Relaxed structures: MgZn2O3

In MgZn2O3, every Mg atom was replaced by Cd or Sn. Each began in the structure of MgZn2O3, and the atoms and the lattice relaxed within its symmetry.

CdZn2O3 (Cmc21), relaxed in PBE (VASP):
{"group": "Cmc2_1", "cell": {"a": 3.38, "b": 17.829, "c": 5.493}, "sites": [["Cd", "4a", 0, 0.1127, 0.0014], ["O", "4a", 0, 0.1125, 0.4097], ["O", "4a", 0, 0.2317, 0.8681], ["O", "4a", 0, 0.4542, 0.3609], ["Zn", "4a", 0, 0.2213, 0.5008], ["Zn", "4a", 0, 0.4433, 0.0001]]}

SnZn2O3 (Cmc21), relaxed in PBE (VASP):
{"group": "Cmc2_1", "cell": {"a": 3.353, "b": 19.437, "c": 5.233}, "sites": [["O", "4a", 0, 0.0982, 0.4166], ["O", "4a", 0, 0.279, 0.7723], ["O", "4a", 0, 0.4523, 0.4272], ["Sn", "4a", 0, 0.1214, 0.0154], ["Zn", "4a", 0, 0.2169, 0.4763], ["Zn", "4a", 0, 0.4486, 0.0331]]}

CdZn2O3 (Cmc21), held on the lattice of MgZn2O3, relaxed in PBE (VASP):
{"group": "Cmc2_1", "cell": {"a": 3.3, "b": 17.048, "c": 5.255}, "sites": [["Cd", "4a", 0, 0.114, 0.498], ["O", "4a", 0, 0.1117, 0.0856], ["O", "4a", 0, 0.2341, 0.6336], ["O", "4a", 0, 0.4531, 0.1373], ["Zn", "4a", 0, 0.222, 0.0015], ["Zn", "4a", 0, 0.4427, 0.5031]]}
